Relaxed structures: La2Zr2O7

In La2Zr2O7, one La atom in 8 was replaced by Gd or Er. All runs used one cell of 44 atoms, in which the atoms and the lattice relaxed.

Gd substituting for La in La2Zr2O7 (Fd-3m), 1 in 8, spin-polarized, relaxed in PBEsol (our DFT code):
{"group": "P2/m", "cell": {"a": 7.572, "b": 7.574, "c": 10.709, "beta": 90.01}, "sites": [["Gd", "1d", 0.5, 0, 0], ["La", "1a", 0, 0, 0], ["La", "1f", 0, 0.5, 0.5], ["La", "1h", 0.5, 0.5, 0.5], ["La", "4o", 0.2527, 0.2491, 0.7519], ["O", "2m", 0.2502, 0, 0.5843], ["O", "2m", 0.254, 0, 0.1635], ["O", "2m", 0.2587, 0, 0.8801], ["O", "2n", 0.2501, 0.5, 0.6259], ["O", "2n", 0.2502, 0.5, 0.9174], ["O", "2n", 0.2512, 0.5, 0.3305], ["O", "4o", 0.0406, 0.291, 0.1249], ["O", "4o", 0.0436, 0.2074, 0.3748], ["O", "4o", 0.4576, 0.208, 0.3749], ["O", "4o", 0.4593, 0.289, 0.1235], ["Zr", "1b", 0, 0.5, 0], ["Zr", "1c", 0, 0, 0.5], ["Zr", "1e", 0.5, 0.5, 0], ["Zr", "1g", 0.5, 0, 0.5], ["Zr", "4o", 0.2504, 0.249, 0.2489]]}

Gd substituting for La in La2Zr2O7 (Fd-3m), 1 in 8, spin-polarized, relaxed in r2SCAN (VASP):
{"group": "P2/m", "cell": {"a": 7.625, "b": 7.625, "c": 10.783, "beta": 90.01}, "sites": [["Gd", "1a", 0, 0, 0], ["La", "1d", 0.5, 0, 0], ["La", "1f", 0, 0.5, 0.5], ["La", "1h", 0.5, 0.5, 0.5], ["La", "4o", 0.2474, 0.2492, 0.7518], ["O", "2m", 0.2415, 0, 0.88], ["O", "2m", 0.2457, 0, 0.1644], ["O", "2m", 0.2499, 0, 0.5833], ["O", "2n", 0.2486, 0.5, 0.3294], ["O", "2n", 0.2498, 0.5, 0.9184], ["O", "2n", 0.2499, 0.5, 0.6258], ["O", "4o", 0.0416, 0.2899, 0.1234], ["O", "4o", 0.0433, 0.207, 0.3749], ["O", "4o", 0.4553, 0.2063, 0.3748], ["O", "4o", 0.4582, 0.292, 0.1249], ["Zr", "1b", 0, 0.5, 0], ["Zr", "1c", 0, 0, 0.5], ["Zr", "1e", 0.5, 0.5, 0], ["Zr", "1g", 0.5, 0, 0.5], ["Zr", "4o", 0.2495, 0.249, 0.2489]]}
